Relaxed structures: In3GaSe2S2

In In3GaSe2S2, one S atom in 12 (site 4 of 4) was replaced by As or Te. All runs used one cell of 48 atoms, in which the atoms and the lattice relaxed.

In3GaSe2S2 (P3m1), relaxed in vdW-DF3-opt1 (Quantum ESPRESSO):
{"group": "P3m1", "cell": {"a": 3.871, "c": 32.559}, "sites": [["Ga", "1a", 0, 0, 0.1676], ["Ga", "1a", 0, 0, 0.6675], ["In", "1a", 0, 0, 0.0872], ["In", "1a", 0, 0, 0.5874], ["In", "1b", "1/3", "2/3", 0.324], ["In", "1b", "1/3", "2/3", 0.4092], ["In", "1b", "1/3", "2/3", 0.8395], ["In", "1b", "1/3", "2/3", 0.9247], ["S", "1a", 0, 0, 0.2876], ["S", "1a", 0, 0, 0.961], ["S", "1b", "1/3", "2/3", 0.0509], ["S", "1b", "1/3", "2/3", 0.1969], ["Se", "1a", 0, 0, 0.4507], ["Se", "1a", 0, 0, 0.798], ["Se", "1b", "1/3", "2/3", 0.5459], ["Se", "1b", "1/3", "2/3", 0.7018]]}

In3GaSe2S2 (P3m1), relaxed in r2SCAN+rVV10 (our DFT code):
{"group": "P3m1", "cell": {"a": 3.87, "c": 32.885}, "sites": [["Ga", "1a", 0, 0, 0.3328], ["Ga", "1a", 0, 0, 0.8328], ["In", "1a", 0, 0, 0.4123], ["In", "1a", 0, 0, 0.9125], ["In", "1b", "1/3", "2/3", 0.0754], ["In", "1b", "1/3", "2/3", 0.16], ["In", "1b", "1/3", "2/3", 0.5912], ["In", "1b", "1/3", "2/3", 0.6758], ["S", "1a", 0, 0, 0.0399], ["S", "1a", 0, 0, 0.7114], ["S", "1b", "1/3", "2/3", 0.8042], ["S", "1b", "1/3", "2/3", 0.948], ["Se", "1a", 0, 0, 0.2012], ["Se", "1a", 0, 0, 0.5501], ["Se", "1b", "1/3", "2/3", 0.299], ["Se", "1b", "1/3", "2/3", 0.4533]]}

In3GaSe2S2 (P3m1), relaxed in HSE06+D3(BJ) (our DFT code):
{"group": "P3m1", "cell": {"a": 3.836, "c": 32.126}, "sites": [["Ga", "1a", 0, 0, 0.168], ["Ga", "1a", 0, 0, 0.6678], ["In", "1a", 0, 0, 0.0867], ["In", "1a", 0, 0, 0.5869], ["In", "1b", "1/3", "2/3", 0.3241], ["In", "1b", "1/3", "2/3", 0.4101], ["In", "1b", "1/3", "2/3", 0.8389], ["In", "1b", "1/3", "2/3", 0.9249], ["S", "1a", 0, 0, 0.2879], ["S", "1a", 0, 0, 0.9609], ["S", "1b", "1/3", "2/3", 0.0506], ["S", "1b", "1/3", "2/3", 0.1971], ["Se", "1a", 0, 0, 0.4519], ["Se", "1a", 0, 0, 0.7969], ["Se", "1b", "1/3", "2/3", 0.545], ["Se", "1b", "1/3", "2/3", 0.7024]]}

As substituting for S (site 4 of 4) in In3GaSe2S2 (P3m1), 1 in 12, spin-polarized, relaxed in r2SCAN+D3(BJ) (our DFT code):
{"group": "P31m", "cell": {"a": 6.749, "c": 32.658}, "sites": [["As", "1a", 0, 0, 0.9521], ["Ga", "3c", 0, 0.3333, 0.3325], ["Ga", "3c", 0, 0.3339, 0.8324], ["In", "1a", 0, 0, 0.0748], ["In", "1a", 0, 0, 0.16], ["In", "1a", 0, 0, 0.5914], ["In", "1a", 0, 0, 0.6767], ["In", "2b", "1/3", "2/3", 0.0744], ["In", "2b", "1/3", "2/3", 0.1597], ["In", "2b", "1/3", "2/3", 0.5914], ["In", "2b", "1/3", "2/3", 0.6767], ["In", "3c", 0, 0.3297, 0.9133], ["In", "3c", 0, 0.3333, 0.4125], ["S", "1a", 0, 0, 0.804], ["S", "2b", "1/3", "2/3", 0.8038], ["S", "2b", "1/3", "2/3", 0.9456], ["S", "3c", 0, 0.3327, 0.0396], ["S", "3c", 0, 0.3334, 0.7118], ["Se", "1a", 0, 0, 0.299], ["Se", "1a", 0, 0, 0.4533], ["Se", "2b", "1/3", "2/3", 0.299], ["Se", "2b", "1/3", "2/3", 0.4533], ["Se", "3c", 0, 0.3333, 0.5506], ["Se", "3c", 0, 0.3337, 0.2008]]}

As substituting for S (site 4 of 4) in In3GaSe2S2 (P3m1), 1 in 12, spin-polarized, relaxed in rVV10 (our DFT code):
{"group": "P31m", "cell": {"a": 6.897, "c": 32.627}, "sites": [["As", "1a", 0, 0, 0.9543], ["Ga", "3c", 0, 0.3333, 0.332], ["Ga", "3c", 0, 0.3339, 0.8312], ["In", "1a", 0, 0, 0.0748], ["In", "1a", 0, 0, 0.1615], ["In", "1a", 0, 0, 0.5905], ["In", "1a", 0, 0, 0.6773], ["In", "2b", "1/3", "2/3", 0.0738], ["In", "2b", "1/3", "2/3", 0.1608], ["In", "2b", "1/3", "2/3", 0.5905], ["In", "2b", "1/3", "2/3", 0.6774], ["In", "3c", 0, 0.3275, 0.9138], ["In", "3c", 0, 0.3333, 0.4136], ["S", "1a", 0, 0, 0.8022], ["S", "2b", "1/3", "2/3", 0.802], ["S", "2b", "1/3", "2/3", 0.9459], ["S", "3c", 0, 0.3322, 0.0387], ["S", "3c", 0, 0.3333, 0.7128], ["Se", "1a", 0, 0, 0.2974], ["Se", "1a", 0, 0, 0.4551], ["Se", "2b", "1/3", "2/3", 0.2975], ["Se", "2b", "1/3", "2/3", 0.4551], ["Se", "3c", 0, 0.3333, 0.5489], ["Se", "3c", 0, 0.3342, 0.2027]]}

As substituting for S (site 4 of 4) in In3GaSe2S2 (P3m1), 1 in 12, spin-polarized, relaxed in r2SCAN+rVV10 (our DFT code):
{"group": "P31m", "cell": {"a": 6.745, "c": 32.634}, "sites": [["As", "1a", 0, 0, 0.9522], ["Ga", "3c", 0, 0.3333, 0.3325], ["Ga", "3c", 0, 0.3341, 0.8324], ["In", "1a", 0, 0, 0.0748], ["In", "1a", 0, 0, 0.16], ["In", "1a", 0, 0, 0.5914], ["In", "1a", 0, 0, 0.6768], ["In", "2b", "1/3", "2/3", 0.0743], ["In", "2b", "1/3", "2/3", 0.1597], ["In", "2b", "1/3", "2/3", 0.5914], ["In", "2b", "1/3", "2/3", 0.6767], ["In", "3c", 0, 0.33, 0.9134], ["In", "3c", 0, 0.3333, 0.4126], ["S", "1a", 0, 0, 0.8039], ["S", "2b", "1/3", "2/3", 0.8036], ["S", "2b", "1/3", "2/3", 0.9459], ["S", "3c", 0, 0.3327, 0.0393], ["S", "3c", 0, 0.3334, 0.712], ["Se", "1a", 0, 0, 0.2988], ["Se", "1a", 0, 0, 0.4535], ["Se", "2b", "1/3", "2/3", 0.2988], ["Se", "2b", "1/3", "2/3", 0.4535], ["Se", "3c", 0, 0.3333, 0.5504], ["Se", "3c", 0, 0.3338, 0.2009]]}

Te substituting for S (site 4 of 4) in In3GaSe2S2 (P3m1), 1 in 12, relaxed in r2SCAN+D3(BJ) (our DFT code):
{"group": "P31m", "cell": {"a": 6.737, "c": 33.198}, "sites": [["Ga", "3c", 0, 0.3333, 0.3343], ["Ga", "3c", 0, 0.3357, 0.8288], ["In", "1a", 0, 0, 0.0795], ["In", "1a", 0, 0, 0.1635], ["In", "1a", 0, 0, 0.5899], ["In", "1a", 0, 0, 0.6738], ["In", "2b", "1/3", "2/3", 0.0799], ["In", "2b", "1/3", "2/3", 0.1637], ["In", "2b", "1/3", "2/3", 0.59], ["In", "2b", "1/3", "2/3", 0.6739], ["In", "3c", 0, 0.3333, 0.413], ["In", "3c", 0, 0.3446, 0.9076], ["S", "1a", 0, 0, 0.8019], ["S", "2b", "1/3", "2/3", 0.8004], ["S", "2b", "1/3", "2/3", 0.9433], ["S", "3c", 0, 0.3331, 0.7086], ["S", "3c", 0, 0.3346, 0.045], ["Se", "1a", 0, 0, 0.3011], ["Se", "1a", 0, 0, 0.4532], ["Se", "2b", "1/3", "2/3", 0.3011], ["Se", "2b", "1/3", "2/3", 0.4532], ["Se", "3c", 0, 0.3329, 0.2039], ["Se", "3c", 0, 0.3335, 0.5497], ["Te", "1a", 0, 0, 0.954]]}

Te substituting for S (site 4 of 4) in In3GaSe2S2 (P3m1), 1 in 12, relaxed in rVV10 (our DFT code):
{"group": "P31m", "cell": {"a": 6.886, "c": 33.052}, "sites": [["Ga", "3c", 0, 0.3333, 0.3335], ["Ga", "3c", 0, 0.3362, 0.828], ["In", "1a", 0, 0, 0.0786], ["In", "1a", 0, 0, 0.1643], ["In", "1a", 0, 0, 0.5891], ["In", "1a", 0, 0, 0.6748], ["In", "2b", "1/3", "2/3", 0.0785], ["In", "2b", "1/3", "2/3", 0.1642], ["In", "2b", "1/3", "2/3", 0.5892], ["In", "2b", "1/3", "2/3", 0.6749], ["In", "3c", 0, 0.3333, 0.414], ["In", "3c", 0, 0.3454, 0.9087], ["S", "1a", 0, 0, 0.8008], ["S", "2b", "1/3", "2/3", 0.799], ["S", "2b", "1/3", "2/3", 0.945], ["S", "3c", 0, 0.3331, 0.71], ["S", "3c", 0, 0.3342, 0.0432], ["Se", "1a", 0, 0, 0.2993], ["Se", "1a", 0, 0, 0.4551], ["Se", "2b", "1/3", "2/3", 0.2993], ["Se", "2b", "1/3", "2/3", 0.4551], ["Se", "3c", 0, 0.3334, 0.2054], ["Se", "3c", 0, 0.3334, 0.548], ["Te", "1a", 0, 0, 0.9555]]}

Te substituting for S (site 4 of 4) in In3GaSe2S2 (P3m1), 1 in 12, relaxed in vdW-DF3-opt1 (Quantum ESPRESSO):
{"group": "P31m", "cell": {"a": 6.735, "c": 32.816}, "sites": [["Ga", "3c", 0, 0.3333, 0.3341], ["Ga", "3c", 0, 0.3361, 0.8284], ["In", "1a", 0, 0, 0.0792], ["In", "1a", 0, 0, 0.1638], ["In", "1a", 0, 0, 0.5894], ["In", "1a", 0, 0, 0.6739], ["In", "2b", "1/3", "2/3", 0.0795], ["In", "2b", "1/3", "2/3", 0.164], ["In", "2b", "1/3", "2/3", 0.5895], ["In", "2b", "1/3", "2/3", 0.6741], ["In", "3c", 0, 0.3334, 0.4136], ["In", "3c", 0, 0.3453, 0.908], ["S", "1a", 0, 0, 0.8006], ["S", "2b", "1/3", "2/3", 0.7989], ["S", "2b", "1/3", "2/3", 0.9449], ["S", "3c", 0, 0.333, 0.7098], ["S", "3c", 0, 0.3344, 0.0435], ["Se", "1a", 0, 0, 0.3002], ["Se", "1a", 0, 0, 0.4544], ["Se", "2b", "1/3", "2/3", 0.3002], ["Se", "2b", "1/3", "2/3", 0.4544], ["Se", "3c", 0, 0.333, 0.2049], ["Se", "3c", 0, 0.3335, 0.5485], ["Te", "1a", 0, 0, 0.9549]]}

Te substituting for S (site 4 of 4) in In3GaSe2S2 (P3m1), 1 in 12, relaxed in r2SCAN+rVV10 (our DFT code):
{"group": "P31m", "cell": {"a": 6.732, "c": 33.173}, "sites": [["Ga", "3c", 0, 0.3333, 0.3344], ["Ga", "3c", 0, 0.3358, 0.8287], ["In", "1a", 0, 0, 0.0795], ["In", "1a", 0, 0, 0.1635], ["In", "1a", 0, 0, 0.5898], ["In", "1a", 0, 0, 0.6737], ["In", "2b", "1/3", "2/3", 0.0799], ["In", "2b", "1/3", "2/3", 0.1638], ["In", "2b", "1/3", "2/3", 0.5899], ["In", "2b", "1/3", "2/3", 0.6738], ["In", "3c", 0, 0.3334, 0.4131], ["In", "3c", 0, 0.3448, 0.9076], ["S", "1a", 0, 0, 0.8016], ["S", "2b", "1/3", "2/3", 0.8001], ["S", "2b", "1/3", "2/3", 0.9435], ["S", "3c", 0, 0.3331, 0.7087], ["S", "3c", 0, 0.3347, 0.0448], ["Se", "1a", 0, 0, 0.301], ["Se", "1a", 0, 0, 0.4535], ["Se", "2b", "1/3", "2/3", 0.301], ["Se", "2b", "1/3", "2/3", 0.4535], ["Se", "3c", 0, 0.3328, 0.2042], ["Se", "3c", 0, 0.3335, 0.5494], ["Te", "1a", 0, 0, 0.9541]]}

Te substituting for S (site 4 of 4) in In3GaSe2S2 (P3m1), 1 in 12, relaxed in HSE06+D3(BJ) (our DFT code):
{"group": "P31m", "cell": {"a": 6.671, "c": 32.358}, "sites": [["Ga", "3c", 0, 0.3333, 0.3335], ["Ga", "3c", 0, 0.3369, 0.8284], ["In", "1a", 0, 0, 0.0785], ["In", "1a", 0, 0, 0.164], ["In", "1a", 0, 0, 0.5887], ["In", "1a", 0, 0, 0.674], ["In", "2b", "1/3", "2/3", 0.0789], ["In", "2b", "1/3", "2/3", 0.1643], ["In", "2b", "1/3", "2/3", 0.5889], ["In", "2b", "1/3", "2/3", 0.6743], ["In", "3c", 0, 0.3334, 0.4139], ["In", "3c", 0, 0.3471, 0.9089], ["S", "1a", 0, 0, 0.8012], ["S", "2b", "1/3", "2/3", 0.799], ["S", "2b", "1/3", "2/3", 0.9461], ["S", "3c", 0, 0.3328, 0.7098], ["S", "3c", 0, 0.3349, 0.0431], ["Se", "1a", 0, 0, 0.2993], ["Se", "1a", 0, 0, 0.4552], ["Se", "2b", "1/3", "2/3", 0.2993], ["Se", "2b", "1/3", "2/3", 0.4552], ["Se", "3c", 0, 0.3328, 0.2056], ["Se", "3c", 0, 0.3336, 0.5475], ["Te", "1a", 0, 0, 0.9555]]}
